Relaxed structures: HfMoGe

Films of HfMoGe with (100) faces were cut to different thicknesses. Each has the bulk's composition, and bare surfaces. The in-plane lattice was held at the bulk's, and all atoms relaxed.

The (100) surface of HfMoGe (Pnma), 3.5 Å film, relaxed in r2SCAN:
6
Lattice="3.5282 0 0 0 8.3127 0 0 0 15.7945" pbc="T T F"
Hf 0.882 5.72 6.831
Ge 0.882 2.962 7.284
Mo 0.882 0.38 7.44
Mo 2.646 4.536 8.355
Ge 2.646 7.118 8.51
Hf 2.646 1.564 8.963

The (100) surface of HfMoGe (Pnma), 3.5 Å film, relaxed in PBEsol:
6
Lattice="3.4959 0 0 0 8.2697 0 0 0 15.7945" pbc="T T F"
Hf 0.874 5.729 6.83
Ge 0.874 2.926 7.214
Mo 0.874 0.36 7.48
Mo 2.622 4.495 8.314
Ge 2.622 7.061 8.58
Hf 2.622 1.594 8.965

The (100) surface of HfMoGe (Pnma), 7.0 Å film, relaxed in r2SCAN:
12
Lattice="3.5282 0 0 0 8.3127 0 0 0 19.2704" pbc="T T F"
Hf 0.882 5.479 6.791
Mo 0.882 0.516 7.284
Ge 0.882 2.97 7.747
Ge 2.646 7.2 7.819
Mo 2.646 4.681 8.723
Hf 2.646 1.364 9.268
Hf 0.882 6.949 10.002
Mo 0.882 3.632 10.547
Ge 0.882 1.112 11.451
Ge 2.646 5.342 11.523
Mo 2.646 7.796 11.987
Hf 2.646 2.833 12.48

The (100) surface of HfMoGe (Pnma), 7.0 Å film, relaxed in PBEsol:
12
Lattice="3.4959 0 0 0 8.2697 0 0 0 19.2704" pbc="T T F"
Hf 0.874 5.473 6.789
Mo 0.874 0.507 7.276
Ge 0.874 2.958 7.725
Ge 2.622 7.161 7.864
Mo 2.622 4.659 8.743
Hf 2.622 1.368 9.256
Hf 0.874 6.902 10.015
Mo 0.874 3.61 10.527
Ge 0.874 1.109 11.406
Ge 2.622 5.311 11.545
Mo 2.622 7.763 11.994
Hf 2.622 2.797 12.481

The (100) surface of HfMoGe (Pnma), 13.9 Å film, relaxed in r2SCAN:
24
Lattice="3.5282 0 0 0 8.3127 0 0 0 26.2222" pbc="T T F"
Hf 0.882 5.504 6.735
Mo 0.882 0.489 7.27
Ge 0.882 2.966 7.71
Ge 2.646 7.188 7.829
Mo 2.646 4.671 8.702
Hf 2.646 1.369 9.246
Hf 0.882 6.899 9.96
Mo 0.882 3.634 10.519
Ge 0.882 1.144 11.379
Ge 2.646 5.284 11.368
Mo 2.646 7.798 12.193
Hf 2.646 2.77 12.756
Hf 0.882 5.543 13.466
Mo 0.882 0.515 14.029
Ge 2.646 7.168 14.843
Ge 0.882 3.029 14.854
Mo 2.646 4.679 15.703
Hf 2.646 1.413 16.262
Hf 0.882 6.944 16.976
Mo 0.882 3.642 17.52
Ge 0.882 1.125 18.393
Ge 2.646 5.347 18.512
Mo 2.646 7.824 18.952
Hf 2.646 2.809 19.487

The (100) surface of HfMoGe (Pnma), 13.9 Å film, relaxed in PBEsol:
24
Lattice="3.4959 0 0 0 8.2697 0 0 0 26.2222" pbc="T T F"
Hf 0.874 5.497 6.757
Mo 0.874 0.485 7.286
Ge 0.874 2.951 7.712
Ge 2.622 7.151 7.886
Mo 2.622 4.65 8.722
Hf 2.622 1.374 9.261
Hf 0.874 6.864 9.987
Mo 0.874 3.612 10.513
Ge 0.874 1.14 11.383
Ge 2.622 5.254 11.381
Mo 2.622 7.751 12.202
Hf 2.622 2.755 12.759
Hf 0.874 5.515 13.463
Mo 0.874 0.518 14.02
Ge 0.874 3.016 14.841
Ge 2.622 7.129 14.84
Mo 2.622 4.658 15.709
Hf 2.622 1.405 16.235
Hf 0.874 6.896 16.962
Mo 0.874 3.619 17.5
Ge 0.874 1.118 18.336
Ge 2.622 5.318 18.51
Mo 2.622 7.785 18.936
Hf 2.622 2.773 19.465
